Relaxed structures: Li8GeO6

A uniaxial stress strained Li8GeO6 along [1-100]. Positive strain is tensile. The atoms and the rest of the lattice relaxed, so that the only stress is the imposed one.

Li8GeO6 (P63cm), relaxed in PBEsol (Quantum ESPRESSO):
{"group": "P6_3cm", "cell": {"a": 5.481, "c": 10.706}, "sites": [["Ge", "2a", 0, 0, 0.4994], ["Li", "4b", "1/3", "2/3", 0.4101], ["Li", "6c", 0, 0.3116, 0.2703], ["Li", "6c", 0, 0.3982, 0.6304], ["O", "2a", 0, 0, 0.1679], ["O", "4b", "1/3", "2/3", 0.2192], ["O", "6c", 0, 0.3076, 0.4523]]}

Li8GeO6 (P63cm), -1% uniaxial strain along [1-100], relaxed in PBEsol (Quantum ESPRESSO):
{"group": "Cmc2_1", "cell": {"a": 9.398, "b": 5.493, "c": 10.733}, "sites": [["Ge", "4a", 0, 0.0007, 0.9994], ["Li", "4a", 0, 0.3115, 0.7705], ["Li", "4a", 0, 0.3989, 0.1301], ["Li", "8b", 0.1557, 0.1559, 0.2705], ["Li", "8b", 0.1665, 0.4987, 0.41], ["Li", "8b", 0.1991, 0.1992, 0.6304], ["O", "4a", 0, 0.0003, 0.6674], ["O", "4a", 0, 0.3073, 0.9524], ["O", "8b", 0.1546, 0.1543, 0.4523], ["O", "8b", 0.1668, 0.4998, 0.2194]]}

Li8GeO6 (P63cm), -0.5% uniaxial strain along [1-100], relaxed in PBEsol (Quantum ESPRESSO):
{"group": "Cmc2_1", "cell": {"a": 9.446, "b": 5.487, "c": 10.719}, "sites": [["Ge", "4a", 0, 0.0004, 0.9994], ["Li", "4a", 0, 0.3116, 0.7704], ["Li", "4a", 0, 0.3986, 0.1303], ["Li", "8b", 0.1557, 0.1559, 0.2704], ["Li", "8b", 0.1666, 0.4994, 0.41], ["Li", "8b", 0.1991, 0.1991, 0.6304], ["O", "4a", 0, 0.0001, 0.6677], ["O", "4a", 0, 0.3075, 0.9523], ["O", "8b", 0.1542, 0.154, 0.4523], ["O", "8b", 0.1667, 0.4999, 0.2193]]}

Li8GeO6 (P63cm), +0.5% uniaxial strain along [1-100], relaxed in PBEsol (Quantum ESPRESSO):
{"group": "Cmc2_1", "cell": {"a": 9.541, "b": 5.474, "c": 10.693}, "sites": [["Ge", "4a", 0, 0.0004, 0.9994], ["Li", "4a", 0, 0.3115, 0.2703], ["Li", "4a", 0, 0.3978, 0.6305], ["Li", "8b", 0.1558, 0.1557, 0.7703], ["Li", "8b", 0.1667, 0.4993, 0.4102], ["Li", "8b", 0.1991, 0.1991, 0.1304], ["O", "4a", 0, 0.0002, 0.6681], ["O", "4a", 0, 0.3077, 0.4522], ["O", "8b", 0.1534, 0.1536, 0.9523], ["O", "8b", 0.1666, 0.4999, 0.2191]]}

Li8GeO6 (P63cm), +1% uniaxial strain along [1-100], relaxed in PBEsol (Quantum ESPRESSO):
{"group": "Cmc2_1", "cell": {"a": 9.588, "b": 5.468, "c": 10.68}, "sites": [["Ge", "4a", 0, 0.0007, 0.9994], ["Li", "4a", 0, 0.3115, 0.2702], ["Li", "4a", 0, 0.3974, 0.6307], ["Li", "8b", 0.1559, 0.1556, 0.7702], ["Li", "8b", 0.1668, 0.4987, 0.4103], ["Li", "8b", 0.1991, 0.1991, 0.1303], ["O", "4a", 0, 0.0003, 0.6683], ["O", "4a", 0, 0.3078, 0.4522], ["O", "8b", 0.153, 0.1533, 0.9523], ["O", "8b", 0.1666, 0.4999, 0.219]]}

Li8GeO6 (P63cm), +1% uniaxial strain along [1-100], other dimensions held, relaxed in PBEsol (Quantum ESPRESSO):
{"group": "Cmc2_1", "cell": {"a": 9.588, "b": 5.481, "c": 10.706}, "sites": [["Ge", "4a", 0, 0.0006, 0.9993], ["Li", "4a", 0, 0.3117, 0.2702], ["Li", "4a", 0, 0.3973, 0.6307], ["Li", "8b", 0.1559, 0.1558, 0.7703], ["Li", "8b", 0.1668, 0.499, 0.4103], ["Li", "8b", 0.199, 0.199, 0.1304], ["O", "4a", 0, 0.0003, 0.6679], ["O", "4a", 0, 0.3073, 0.4522], ["O", "8b", 0.153, 0.1532, 0.9523], ["O", "8b", 0.1666, 0.4999, 0.2191]]}
